Relaxed structures: NbWS2Se2

A uniaxial stress strained NbWS2Se2 along [010]. Positive strain is tensile. Indices refer to the conventional cell of the ordered crystal (Pm). On the hexagonal axes of the simpler crystal in which S and Se aren't told apart, [010] is of the type <11-20>. The atoms and the rest of the lattice relaxed, so that the only stress is the imposed one.

NbWS2Se2 (Pm), -1.5% uniaxial strain along [010], relaxed in PBE+D3(BJ) (GPAW):
{"group": "Pm", "cell": {"a": 5.696, "b": 3.231, "c": 12.43, "beta": 90.01}, "sites": [["Nb", "1a", 0.3345, 0, 0.7447], ["Nb", "1b", 0.8296, 0.5, 0.7444], ["S", "1a", 0.3358, 0, 0.1311], ["S", "1a", 0.3359, 0, 0.3793], ["S", "1a", 0.6644, 0, 0.6193], ["S", "1b", 0.8362, 0.5, 0.3769], ["Se", "1a", 0.6633, 0, 0.8863], ["Se", "1b", 0.1636, 0.5, 0.6051], ["Se", "1b", 0.1642, 0.5, 0.8845], ["Se", "1b", 0.8361, 0.5, 0.1183], ["W", "1a", 0.665, 0, 0.2551], ["W", "1b", 0.1714, 0.5, 0.2551]]}

NbWS2Se2 (Pm), -0.75% uniaxial strain along [010], relaxed in PBE+D3(BJ) (GPAW):
{"group": "Pm", "cell": {"a": 5.686, "b": 3.255, "c": 12.416, "beta": 90.0}, "sites": [["Nb", "1a", 0.3351, 0, 0.7446], ["Nb", "1b", 0.8297, 0.5, 0.7444], ["S", "1a", 0.3347, 0, 0.3792], ["S", "1a", 0.3347, 0, 0.1313], ["S", "1a", 0.6656, 0, 0.6194], ["S", "1b", 0.835, 0.5, 0.3768], ["Se", "1a", 0.6645, 0, 0.8862], ["Se", "1b", 0.1649, 0.5, 0.6053], ["Se", "1b", 0.1652, 0.5, 0.8843], ["Se", "1b", 0.835, 0.5, 0.1184], ["W", "1a", 0.6645, 0, 0.2551], ["W", "1b", 0.1709, 0.5, 0.2551]]}

NbWS2Se2 (Pm), +0.75% uniaxial strain along [010], relaxed in PBE+D3(BJ) (GPAW):
{"group": "Pm", "cell": {"a": 5.664, "b": 3.304, "c": 12.394, "beta": 90.01}, "sites": [["Nb", "1a", 0.3352, 0, 0.7446], ["Nb", "1b", 0.8294, 0.5, 0.7445], ["S", "1a", 0.3332, 0, 0.3789], ["S", "1a", 0.3334, 0, 0.1315], ["S", "1a", 0.6672, 0, 0.6197], ["S", "1b", 0.8338, 0.5, 0.3764], ["Se", "1a", 0.6662, 0, 0.8861], ["Se", "1b", 0.1664, 0.5, 0.6058], ["Se", "1b", 0.1667, 0.5, 0.8839], ["Se", "1b", 0.8336, 0.5, 0.1186], ["W", "1a", 0.6642, 0, 0.2551], ["W", "1b", 0.1707, 0.5, 0.255]]}

NbWS2Se2 (Pm), +1.5% uniaxial strain along [010], relaxed in PBE+D3(BJ) (GPAW):
{"group": "Pm", "cell": {"a": 5.653, "b": 3.329, "c": 12.382, "beta": 90.01}, "sites": [["Nb", "1a", 0.3353, 0, 0.7446], ["Nb", "1b", 0.8293, 0.5, 0.7445], ["S", "1a", 0.3325, 0, 0.3787], ["S", "1a", 0.3327, 0, 0.1316], ["S", "1a", 0.6679, 0, 0.6199], ["S", "1b", 0.8331, 0.5, 0.3762], ["Se", "1a", 0.667, 0, 0.886], ["Se", "1b", 0.1672, 0.5, 0.6059], ["Se", "1b", 0.1675, 0.5, 0.8838], ["Se", "1b", 0.8329, 0.5, 0.1187], ["W", "1a", 0.6641, 0, 0.2551], ["W", "1b", 0.1706, 0.5, 0.2549]]}

NbWS2Se2 (Pm), +1.5% uniaxial strain along [010], other dimensions held, relaxed in PBE+D3(BJ) (GPAW):
{"group": "Pm", "cell": {"a": 5.675, "b": 3.329, "c": 12.406, "beta": 90.0}, "sites": [["Nb", "1a", 0.3355, 0, 0.7446], ["Nb", "1b", 0.829, 0.5, 0.7445], ["S", "1a", 0.3328, 0, 0.3784], ["S", "1a", 0.3331, 0, 0.132], ["S", "1a", 0.6676, 0, 0.6203], ["S", "1b", 0.8335, 0.5, 0.3758], ["Se", "1a", 0.6666, 0, 0.8857], ["Se", "1b", 0.1668, 0.5, 0.6064], ["Se", "1b", 0.167, 0.5, 0.8833], ["Se", "1b", 0.8333, 0.5, 0.1191], ["W", "1a", 0.6641, 0, 0.255], ["W", "1b", 0.1708, 0.5, 0.2549]]}
